Relaxed structures: AsCl5

Hydrostatic pressure was applied to AsCl5. The atoms and the lattice relaxed at each pressure.

AsCl5 (C2/m), relaxed in HSE06+D3 (VASP):
{"group": "C2/m", "cell": {"a": 16.447, "b": 7.91, "c": 9.388, "beta": 122.91}, "sites": [["As", "2d", 0, 0.5, 0.5], ["As", "4i", 0.2177, 0.5, 0.2086], ["Cl", "2a", 0, 0, 0], ["Cl", "4i", 0.1558, 0.5, 0.5746], ["Cl", "4i", 0.1652, 0, 0.5405], ["Cl", "4i", 0.2265, 0, 0.9445], ["Cl", "8j", 0.0346, 0.2996, 0.6936], ["Cl", "8j", 0.1322, 0.2832, 0.1502]]}

AsCl5 (C2/m), relaxed in rev-vdW-DF2 (VASP):
{"group": "C2/m", "cell": {"a": 16.022, "b": 7.771, "c": 8.916, "beta": 121.34}, "sites": [["As", "2d", 0, 0.5, 0.5], ["As", "4i", 0.2236, 0.5, 0.2188], ["Cl", "2a", 0, 0, 0], ["Cl", "4i", 0.1497, 0, 0.5239], ["Cl", "4i", 0.1585, 0.5, 0.5597], ["Cl", "4i", 0.2272, 0, 0.962], ["Cl", "8j", 0.0403, 0.2923, 0.7072], ["Cl", "8j", 0.1343, 0.2745, 0.1609]]}

AsCl5 (C2/m), relaxed in r2SCAN+D3(BJ) (VASP):
{"group": "C2/m", "cell": {"a": 15.775, "b": 7.886, "c": 8.886, "beta": 121.61}, "sites": [["As", "2d", 0, 0.5, 0.5], ["As", "4i", 0.2249, 0.5, 0.2176], ["Cl", "2a", 0, 0, 0], ["Cl", "4i", 0.1508, 0, 0.5248], ["Cl", "4i", 0.1586, 0.5, 0.5578], ["Cl", "4i", 0.2226, 0, 0.9554], ["Cl", "8j", 0.0415, 0.2979, 0.7061], ["Cl", "8j", 0.1364, 0.2818, 0.1614]]}

AsCl5 (C2/m), at 0.5 GPa, relaxed in HSE06+D3 (VASP):
{"group": "C2/m", "cell": {"a": 16.059, "b": 7.876, "c": 9.114, "beta": 122.41}, "sites": [["As", "2d", 0, 0.5, 0.5], ["As", "4i", 0.2214, 0.5, 0.2136], ["Cl", "2a", 0, 0, 0], ["Cl", "4i", 0.1575, 0.5, 0.5682], ["Cl", "4i", 0.158, 0, 0.5316], ["Cl", "4i", 0.2239, 0, 0.9482], ["Cl", "8j", 0.0375, 0.2991, 0.6994], ["Cl", "8j", 0.1343, 0.2829, 0.156]]}

AsCl5 (C2/m), at 0.5 GPa, relaxed in rev-vdW-DF2 (VASP):
{"group": "C2/m", "cell": {"a": 15.815, "b": 7.722, "c": 8.767, "beta": 121.13}, "sites": [["As", "2d", 0, 0.5, 0.5], ["As", "4i", 0.2254, 0.5, 0.2218], ["Cl", "2a", 0, 0, 0], ["Cl", "4i", 0.1458, 0, 0.5185], ["Cl", "4i", 0.1597, 0.5, 0.5575], ["Cl", "4i", 0.2264, 0, 0.9646], ["Cl", "8j", 0.0418, 0.2914, 0.7105], ["Cl", "8j", 0.1351, 0.2736, 0.1638]]}

AsCl5 (C2/m), at 0.5 GPa, relaxed in r2SCAN+D3(BJ) (VASP):
{"group": "C2/m", "cell": {"a": 15.635, "b": 7.817, "c": 8.741, "beta": 121.42}, "sites": [["As", "2d", 0, 0.5, 0.5], ["As", "4i", 0.2264, 0.5, 0.2205], ["Cl", "2a", 0, 0, 0], ["Cl", "4i", 0.1475, 0, 0.5197], ["Cl", "4i", 0.1596, 0.5, 0.5573], ["Cl", "4i", 0.2227, 0, 0.9586], ["Cl", "8j", 0.0421, 0.2965, 0.709], ["Cl", "8j", 0.1372, 0.2804, 0.1645]]}

AsCl5 (C2/m), at 1 GPa, relaxed in HSE06+D3 (VASP):
{"group": "C2/m", "cell": {"a": 15.761, "b": 7.858, "c": 8.925, "beta": 122.12}, "sites": [["As", "2d", 0, 0.5, 0.5], ["As", "4i", 0.2241, 0.5, 0.2171], ["Cl", "2a", 0, 0, 0], ["Cl", "4i", 0.1527, 0, 0.525], ["Cl", "4i", 0.159, 0.5, 0.5643], ["Cl", "4i", 0.2218, 0, 0.9507], ["Cl", "8j", 0.0396, 0.299, 0.7035], ["Cl", "8j", 0.1357, 0.2827, 0.1599]]}

AsCl5 (C2/m), at 1 GPa, relaxed in rev-vdW-DF2 (VASP):
{"group": "C2/m", "cell": {"a": 15.637, "b": 7.687, "c": 8.657, "beta": 121.0}, "sites": [["As", "2d", 0, 0.5, 0.5], ["As", "4i", 0.2269, 0.5, 0.2241], ["Cl", "2a", 0, 0, 0], ["Cl", "4i", 0.1425, 0, 0.5143], ["Cl", "4i", 0.1609, 0.5, 0.5561], ["Cl", "4i", 0.2257, 0, 0.9665], ["Cl", "8j", 0.043, 0.2909, 0.7131], ["Cl", "8j", 0.1357, 0.2729, 0.1659]]}

AsCl5 (C2/m), at 1 GPa, relaxed in r2SCAN+D3(BJ) (VASP):
{"group": "C2/m", "cell": {"a": 15.464, "b": 7.787, "c": 8.636, "beta": 121.34}, "sites": [["As", "2d", 0, 0.5, 0.5], ["As", "4i", 0.2278, 0.5, 0.2225], ["Cl", "2a", 0, 0, 0], ["Cl", "4i", 0.1443, 0, 0.5156], ["Cl", "4i", 0.1608, 0.5, 0.5564], ["Cl", "4i", 0.2218, 0, 0.9603], ["Cl", "8j", 0.0431, 0.296, 0.7114], ["Cl", "8j", 0.1379, 0.2799, 0.1665]]}

AsCl5 (C2/m), at 1.5 GPa, relaxed in HSE06+D3 (VASP):
{"group": "C2/m", "cell": {"a": 15.505, "b": 7.85, "c": 8.792, "beta": 121.97}, "sites": [["As", "2d", 0, 0.5, 0.5], ["As", "4i", 0.2262, 0.5, 0.2195], ["Cl", "2a", 0, 0, 0], ["Cl", "4i", 0.1482, 0, 0.52], ["Cl", "4i", 0.1606, 0.5, 0.5616], ["Cl", "4i", 0.2199, 0, 0.9526], ["Cl", "8j", 0.0413, 0.2991, 0.7066], ["Cl", "8j", 0.1367, 0.2827, 0.1625]]}

AsCl5 (C2/m), at 1.5 GPa, relaxed in rev-vdW-DF2 (VASP):
{"group": "C2/m", "cell": {"a": 15.492, "b": 7.653, "c": 8.566, "beta": 120.88}, "sites": [["As", "2d", 0, 0.5, 0.5], ["As", "4i", 0.228, 0.5, 0.2259], ["Cl", "2a", 0, 0, 0], ["Cl", "4i", 0.1399, 0, 0.5112], ["Cl", "4i", 0.1619, 0.5, 0.5551], ["Cl", "4i", 0.2252, 0, 0.9684], ["Cl", "8j", 0.0439, 0.2904, 0.7151], ["Cl", "8j", 0.1361, 0.2723, 0.1674]]}

AsCl5 (C2/m), at 1.5 GPa, relaxed in r2SCAN+D3(BJ) (VASP):
{"group": "C2/m", "cell": {"a": 15.211, "b": 7.817, "c": 8.56, "beta": 121.44}, "sites": [["As", "2d", 0, 0.5, 0.5], ["As", "4i", 0.2298, 0.5, 0.2242], ["Cl", "2a", 0, 0, 0], ["Cl", "4i", 0.1401, 0, 0.5113], ["Cl", "4i", 0.1627, 0.5, 0.5548], ["Cl", "4i", 0.2192, 0, 0.9603], ["Cl", "8j", 0.0451, 0.2972, 0.7136], ["Cl", "8j", 0.1386, 0.2807, 0.1678]]}

AsCl5 (C2/m), at 2 GPa, relaxed in HSE06+D3 (VASP):
{"group": "C2/m", "cell": {"a": 15.268, "b": 7.862, "c": 8.683, "beta": 121.95}, "sites": [["As", "2d", 0, 0.5, 0.5], ["As", "4i", 0.2284, 0.5, 0.2219], ["Cl", "2a", 0, 0, 0], ["Cl", "4i", 0.1439, 0, 0.5148], ["Cl", "4i", 0.1623, 0.5, 0.5595], ["Cl", "4i", 0.2176, 0, 0.9532], ["Cl", "8j", 0.0432, 0.2998, 0.7093], ["Cl", "8j", 0.1377, 0.2832, 0.1648]]}

AsCl5 (C2/m), at 2 GPa, relaxed in rev-vdW-DF2 (VASP):
{"group": "C2/m", "cell": {"a": 15.362, "b": 7.624, "c": 8.492, "beta": 120.8}, "sites": [["As", "2d", 0, 0.5, 0.5], ["As", "4i", 0.229, 0.5, 0.2274], ["Cl", "2a", 0, 0, 0], ["Cl", "4i", 0.1376, 0, 0.5085], ["Cl", "4i", 0.1628, 0.5, 0.5542], ["Cl", "4i", 0.2248, 0, 0.9698], ["Cl", "8j", 0.0448, 0.29, 0.7169], ["Cl", "8j", 0.1363, 0.2718, 0.1686]]}

AsCl5 (C2/m), at 2 GPa, relaxed in r2SCAN+D3(BJ) (VASP):
{"group": "C2/m", "cell": {"a": 15.128, "b": 7.772, "c": 8.485, "beta": 121.36}, "sites": [["As", "2d", 0, 0.5, 0.5], ["As", "4i", 0.2305, 0.5, 0.2254], ["Cl", "2a", 0, 0, 0], ["Cl", "4i", 0.1384, 0, 0.5088], ["Cl", "4i", 0.1633, 0.5, 0.5547], ["Cl", "4i", 0.2194, 0, 0.9622], ["Cl", "8j", 0.0455, 0.2963, 0.7151], ["Cl", "8j", 0.1388, 0.2798, 0.1691]]}
